Relaxed structures: Ta5W4Pd

Films of Ta5W4Pd were cut with (110) or (101) faces. Each has the bulk's composition, and bare surfaces. Indices refer to the conventional cell of the ordered crystal (P4/mmm). On the cubic axes of the simpler crystal in which Pd and W aren't told apart, (110) is of the type {110} and (101) is of the type {510}. The in-plane lattice was held at the bulk's, and all atoms relaxed.

The (110) surface of Ta5W4Pd (P4/mmm), 9.1 Å film, relaxed in r2SCAN:
40
Lattice="15.963 0 0 0 4.5877 0 0 0 19.8496" pbc="T T F"
W 1.56 0 6.548
W 14.403 0 6.548
W 4.723 0 6.554
Pd 7.982 0 6.566
W 11.24 0 6.554
Ta 0 2.294 6.553
Ta 3.19 2.294 6.553
Ta 6.231 2.294 6.556
Ta 9.732 2.294 6.556
Ta 12.773 2.294 6.553
Ta 6.356 0 8.694
Ta 9.607 0 8.694
Ta 0 0 8.784
Ta 3.201 0 8.773
Ta 12.762 0 8.773
W 1.596 2.294 8.777
W 4.834 2.294 8.787
W 11.129 2.294 8.787
W 14.367 2.294 8.777
Pd 7.982 2.294 8.955
Pd 7.982 0 10.894
W 1.596 0 11.073
W 4.834 0 11.062
W 11.129 0 11.062
W 14.367 0 11.073
Ta 0 2.294 11.066
Ta 3.201 2.294 11.076
Ta 12.762 2.294 11.076
Ta 6.356 2.294 11.155
Ta 9.607 2.294 11.155
Ta 0 0 13.296
Ta 3.19 0 13.296
Ta 6.231 0 13.293
Ta 9.732 0 13.293
Ta 12.773 0 13.296
W 1.56 2.294 13.302
W 4.723 2.294 13.296
Pd 7.982 2.294 13.284
W 11.24 2.294 13.296
W 14.403 2.294 13.302

The (110) surface of Ta5W4Pd (P4/mmm), 9.1 Å film, relaxed in PBEsol:
40
Lattice="15.844 0 0 0 4.5666 0 0 0 19.8496" pbc="T T F"
W 1.551 0 6.57
W 4.696 0 6.569
Pd 7.922 0 6.565
W 11.148 0 6.569
W 14.293 0 6.57
Ta 0 2.283 6.57
Ta 3.175 2.283 6.571
Ta 6.207 2.283 6.568
Ta 9.636 2.283 6.568
Ta 12.669 2.283 6.571
Ta 6.318 0 8.699
Ta 9.526 0 8.699
Ta 0 0 8.789
Ta 3.183 0 8.78
Ta 12.661 0 8.78
W 1.586 2.283 8.785
W 4.803 2.283 8.794
W 11.041 2.283 8.794
W 14.258 2.283 8.785
Pd 7.922 2.283 8.957
Pd 7.922 0 10.893
W 1.586 0 11.065
W 4.803 0 11.055
W 11.041 0 11.055
W 14.258 0 11.065
Ta 0 2.283 11.06
Ta 3.183 2.283 11.07
Ta 12.661 2.283 11.07
Ta 6.318 2.283 11.15
Ta 9.526 2.283 11.15
Ta 0 0 13.28
Ta 3.175 0 13.278
Ta 6.207 0 13.281
Ta 9.636 0 13.281
Ta 12.669 0 13.278
W 1.551 2.283 13.28
W 4.696 2.283 13.281
Pd 7.922 2.283 13.285
W 11.148 2.283 13.281
W 14.293 2.283 13.28

The (101) surface of Ta5W4Pd (P4/mmm), 12.7 Å film, relaxed in r2SCAN:
40
Lattice="16.2893 0 0 0 3.244 0 0 0 25.0217" pbc="T T F"
Ta 9.61 0 6.615
W 1.533 1.622 6.76
Ta 12.638 0 7.206
W 4.138 1.622 7.225
Ta 15.826 0 7.731
Pd 7.597 1.622 7.656
W 10.718 1.622 8.305
Ta 2.503 0 8.664
Ta 5.557 0 8.768
W 13.855 1.622 8.918
Ta 8.767 0 9.516
W 0.61 1.622 9.748
Ta 11.897 0 10.249
W 3.854 1.622 10.414
Pd 6.844 1.622 10.722
Ta 15.014 0 10.938
W 9.896 1.622 11.445
Ta 1.884 0 11.704
W 13.1 1.622 12.131
Ta 4.98 0 12.282
Ta 8.061 0 12.739
W 16.231 1.622 12.891
Ta 11.157 0 13.318
W 3.146 1.622 13.576
Ta 14.317 0 14.084
Pd 6.198 1.622 14.3
W 9.188 1.622 14.608
Ta 1.144 0 14.773
W 12.431 1.622 15.273
Ta 4.275 0 15.506
W 15.476 1.622 16.104
Ta 7.485 0 16.254
Ta 10.539 0 16.358
W 2.324 1.622 16.717
Ta 13.505 0 17.291
Pd 5.444 1.622 17.365
Ta 0.403 0 17.816
W 8.904 1.622 17.797
W 11.508 1.622 18.261
Ta 3.431 0 18.407

The (101) surface of Ta5W4Pd (P4/mmm), 12.7 Å film, relaxed in PBEsol:
40
Lattice="16.1697 0 0 0 3.2291 0 0 0 25.0217" pbc="T T F"
Ta 9.516 0 6.641
W 1.497 1.615 6.799
Ta 12.52 0 7.232
W 4.127 1.615 7.264
Pd 7.503 1.615 7.648
Ta 15.685 0 7.755
W 10.621 1.615 8.332
Ta 2.482 0 8.676
Ta 5.523 0 8.808
W 13.741 1.615 8.95
Ta 8.684 0 9.517
W 0.598 1.615 9.76
Ta 11.79 0 10.263
W 3.822 1.615 10.424
Pd 6.785 1.615 10.739
Ta 14.894 0 10.947
W 9.817 1.615 11.458
Ta 1.873 0 11.703
W 13.001 1.615 12.14
Ta 4.953 0 12.293
Ta 7.993 0 12.729
W 16.115 1.615 12.881
Ta 11.073 0 13.319
W 3.129 1.615 13.564
Ta 14.221 0 14.075
Pd 6.161 1.615 14.283
W 9.123 1.615 14.598
Ta 1.156 0 14.759
W 12.347 1.615 15.261
Ta 4.262 0 15.505
W 15.375 1.615 16.072
Ta 7.423 0 16.213
Ta 10.463 0 16.346
W 2.325 1.615 16.689
Ta 13.431 0 17.266
Pd 5.443 1.615 17.374
Ta 0.425 0 17.789
W 8.819 1.615 17.758
W 11.449 1.615 18.223
Ta 3.43 0 18.381
